Relaxed structures: TaRuFeZn

In TaRuFeZn, a fraction x of the Ru atoms was replaced by Os. Every composition used one cell of 12 atoms with 3 of these sites, and the atoms and the lattice relaxed.

TaRuFeZn (Imm2), spin-polarized, relaxed in PBEsol:
{"group": "Imm2", "cell": {"a": 4.24, "b": 4.241, "c": 5.994}, "sites": [["Fe", "2b", 0, 0.5, 0.7501], ["Ru", "2b", 0, 0.5, 0.2499], ["Ta", "2a", 0, 0, 0], ["Zn", "2a", 0, 0, 0.5]]}

TaRuFeZn (Imm2), spin-polarized, relaxed in r2SCAN (doubtful):
{"group": "Imm2", "cell": {"a": 4.275, "b": 4.277, "c": 6.049}, "sites": [["Fe", "2b", 0, 0.5, 0.2499], ["Ru", "2b", 0, 0.5, 0.7501], ["Ta", "2a", 0, 0, 0], ["Zn", "2a", 0, 0, 0.5]]}

Ta3OsRu2Fe3Zn3 (Imm2), spin-polarized, relaxed in HISS (doubtful):
{"group": "Imm2", "cell": {"a": 4.334, "b": 13.082, "c": 6.069}, "sites": [["Fe", "2b", 0, 0.5, 0.7509], ["Fe", "4d", 0, 0.1664, 0.7505], ["Os", "2b", 0, 0.5, 0.2544], ["Ru", "4d", 0, 0.1652, 0.2471], ["Ta", "2a", 0, 0, 0.0029], ["Ta", "4d", 0, 0.3337, 0.9997], ["Zn", "2a", 0, 0, 0.5017], ["Zn", "4d", 0, 0.332, 0.4977]]}

Ta3OsRu2Fe3Zn3 (Imm2), spin-polarized, relaxed in HSE06 (doubtful):
{"group": "Imm2", "cell": {"a": 4.279, "b": 12.895, "c": 6.291}, "sites": [["Fe", "2b", 0, 0.5, 0.759], ["Fe", "4d", 0, 0.1673, 0.7482], ["Os", "2b", 0, 0.5, 0.2525], ["Ru", "4d", 0, 0.1627, 0.247], ["Ta", "2a", 0, 0, 0.9965], ["Ta", "4d", 0, 0.3301, 0.0017], ["Zn", "2a", 0, 0, 0.5066], ["Zn", "4d", 0, 0.3324, 0.4958]]}

TaOsFeZn (Imm2), spin-polarized, relaxed in PBEsol:
{"group": "Imm2", "cell": {"a": 4.268, "b": 4.268, "c": 6.032}, "sites": [["Fe", "2b", 0, 0.5, 0.25], ["Os", "2b", 0, 0.5, 0.7501], ["Ta", "2a", 0, 0, 0], ["Zn", "2a", 0, 0, 0.5]]}
